Relaxed structures: MgCo2Sn

In MgCo2Sn, one Sn atom in 8 was replaced by Ga, In or Sb. All runs used one cell of 32 atoms, in which the atoms and the lattice relaxed.

MgCo2Sn (P4/mmm), relaxed in r2SCAN (VASP):
{"group": "P4/mmm", "cell": {"a": 4.194, "c": 3.146}, "sites": [["Co", "2e", 0, 0.5, 0.5], ["Mg", "1a", 0, 0, 0], ["Sn", "1c", 0.5, 0.5, 0]]}

Ga substituting for Sn in MgCo2Sn (P4/mmm), 1 in 8, spin-polarized, relaxed in r2SCAN (VASP) (doubtful):
{"group": "I4/mmm", "cell": {"a": 8.425, "c": 12.506}, "sites": [["Co", "16n", 0, 0.2452, 0.3789], ["Co", "16n", 0, 0.2492, 0.1263], ["Ga", "2b", 0, 0, 0.5], ["Mg", "8f", 0.25, 0.25, 0.25], ["Mg", "8h", 0.2482, 0.2482, 0.5], ["Sn", "2a", 0, 0, 0], ["Sn", "4c", 0, 0.5, 0], ["Sn", "4d", 0, 0.5, 0.25], ["Sn", "4e", 0, 0, 0.2538]]}

Ga substituting for Sn in MgCo2Sn (P4/mmm), 1 in 8, spin-polarized, relaxed in PBEsol (VASP):
{"group": "I4/mmm", "cell": {"a": 8.358, "c": 12.383}, "sites": [["Co", "16n", 0, 0.2463, 0.3778], ["Co", "16n", 0, 0.2493, 0.125], ["Ga", "2b", 0, 0, 0.5], ["Mg", "8f", 0.25, 0.25, 0.25], ["Mg", "8h", 0.2479, 0.2479, 0.5], ["Sn", "2a", 0, 0, 0], ["Sn", "4c", 0, 0.5, 0], ["Sn", "4d", 0, 0.5, 0.25], ["Sn", "4e", 0, 0, 0.2528]]}

In substituting for Sn in MgCo2Sn (P4/mmm), 1 in 8, spin-polarized, relaxed in r2SCAN (VASP):
{"group": "I4/mmm", "cell": {"a": 8.494, "c": 12.654}, "sites": [["Co", "16n", 0, 0.2502, 0.1249], ["Co", "16n", 0, 0.2517, 0.3736], ["In", "2b", 0, 0, 0.5], ["Mg", "8f", 0.25, 0.25, 0.25], ["Mg", "8h", 0.2493, 0.2493, 0.5], ["Sn", "2a", 0, 0, 0], ["Sn", "4c", 0, 0.5, 0], ["Sn", "4d", 0, 0.5, 0.25], ["Sn", "4e", 0, 0, 0.2508]]}

In substituting for Sn in MgCo2Sn (P4/mmm), 1 in 8, spin-polarized, relaxed in PBEsol (VASP):
{"group": "I4/mmm", "cell": {"a": 8.392, "c": 12.478}, "sites": [["Co", "16n", 0, 0.2492, 0.1251], ["Co", "16n", 0, 0.2527, 0.3737], ["In", "2b", 0, 0, 0.5], ["Mg", "8f", 0.25, 0.25, 0.25], ["Mg", "8h", 0.2487, 0.2487, 0.5], ["Sn", "2a", 0, 0, 0], ["Sn", "4c", 0, 0.5, 0], ["Sn", "4d", 0, 0.5, 0.25], ["Sn", "4e", 0, 0, 0.252]]}

Sb substituting for Sn in MgCo2Sn (P4/mmm), 1 in 8, relaxed in r2SCAN (VASP):
{"group": "I4/mmm", "cell": {"a": 8.341, "c": 12.719}, "sites": [["Co", "16n", 0, 0.247, 0.1239], ["Co", "16n", 0, 0.2507, 0.3753], ["Mg", "8f", 0.25, 0.25, 0.25], ["Mg", "8h", 0.2489, 0.2489, 0.5], ["Sb", "2a", 0, 0, 0], ["Sn", "2b", 0, 0, 0.5], ["Sn", "4c", 0, 0.5, 0], ["Sn", "4d", 0, 0.5, 0.25], ["Sn", "4e", 0, 0, 0.252]]}

Sb substituting for Sn in MgCo2Sn (P4/mmm), 1 in 8, relaxed in PBEsol (VASP):
{"group": "I4/mmm", "cell": {"a": 8.305, "c": 12.725}, "sites": [["Co", "16n", 0, 0.2472, 0.3762], ["Co", "16n", 0, 0.2508, 0.1248], ["Mg", "8f", 0.25, 0.25, 0.25], ["Mg", "8h", 0.2488, 0.2488, 0], ["Sb", "2b", 0, 0, 0.5], ["Sn", "2a", 0, 0, 0], ["Sn", "4c", 0, 0.5, 0], ["Sn", "4d", 0, 0.5, 0.25], ["Sn", "4e", 0, 0, 0.2481]]}
